Relaxed structures: TaAu

In TaAu, every Ta atom was replaced by Ti or Mo. Each began in the structure of TaAu, and the atoms and the lattice relaxed within its symmetry.

TaAu (Pmmn), relaxed in PBEsol (VASP):
{"group": "Pmmn", "origin": 2, "cell": {"a": 3.123, "b": 3.681, "c": 5.978}, "sites": [["Au", "2a", 0.25, 0.25, 0.375], ["Ta", "2a", 0.25, 0.25, 0.8689]]}

TaAu (Pmmn), relaxed in LDA (GPAW):
{"group": "Pmmn", "origin": 2, "cell": {"a": 3.117, "b": 3.654, "c": 5.947}, "sites": [["Au", "2a", 0.25, 0.25, 0.3736], ["Ta", "2a", 0.25, 0.25, 0.8695]]}

TaAu (Pmmn), relaxed in MS-PBEl (VASP):
{"group": "Pmmn", "origin": 2, "cell": {"a": 3.135, "b": 3.675, "c": 5.981}, "sites": [["Au", "2a", 0.25, 0.25, 0.3753], ["Ta", "2a", 0.25, 0.25, 0.8687]]}

TiAu (P4/nmm), relaxed in MS-PBEl (VASP):
{"group": "P4/nmm", "origin": 2, "cell": {"a": 3.32, "c": 6.059}, "sites": [["Au", "2c", 0.25, 0.25, 0.3633], ["Ti", "2c", 0.25, 0.25, 0.8624]]}

MoAu (started in Pmmn), unstable to distortion according to a learned potential, relaxed in LDA (GPAW):
{"group": "P4/nmm", "origin": 2, "cell": {"a": 3.292, "c": 5.899}, "sites": [["Au", "2c", 0.25, 0.25, 0.374], ["Mo", "2c", 0.25, 0.25, 0.8933]]}

MoAu (Pmmn), held on the lattice of TaAu, relaxed in r2SCAN (VASP):
{"group": "Pmmn", "origin": 2, "cell": {"a": 3.138, "b": 3.705, "c": 6.04}, "sites": [["Au", "2a", 0.25, 0.25, 0.3737], ["Mo", "2a", 0.25, 0.25, 0.8997]]}

MoAu (Pmmn), held on the lattice of TaAu, relaxed in PBEsol (VASP):
{"group": "Pmmn", "origin": 2, "cell": {"a": 3.123, "b": 3.681, "c": 5.978}, "sites": [["Au", "2a", 0.25, 0.25, 0.3738], ["Mo", "2a", 0.25, 0.25, 0.899]]}

MoAu (Pmmn), held on the lattice of TaAu, relaxed in LDA (GPAW):
{"group": "Pmmn", "origin": 2, "cell": {"a": 3.117, "b": 3.654, "c": 5.947}, "sites": [["Au", "2a", 0.25, 0.25, 0.3725], ["Mo", "2a", 0.25, 0.25, 0.8994]]}
